Relaxed structures: Y2CdSe4

In Y2CdSe4 at 1.5 GPa, every Se atom was replaced by S or Te. Each began in the structure of Y2CdSe4, and the atoms and the lattice relaxed at 1.5 GPa within its symmetry.

Y2CdS4 (Fd-3m), at 1.5 GPa, relaxed in LDA (GPAW):
{"group": "Fd-3m", "origin": 2, "cell": {"a": 10.941}, "sites": [["Cd", "8b", 0.125, 0.125, 0.625], ["S", "32e", 0.006, 0.006, 0.244], ["Y", "16c", 0, 0, 0]]}

Y2CdTe4 (Fd-3m), at 1.5 GPa, relaxed in LDA (GPAW):
{"group": "Fd-3m", "origin": 2, "cell": {"a": 12.162}, "sites": [["Cd", "8b", 0.125, 0.125, 0.625], ["Te", "32e", 0.0044, 0.0044, 0.2456], ["Y", "16c", 0, 0, 0]]}
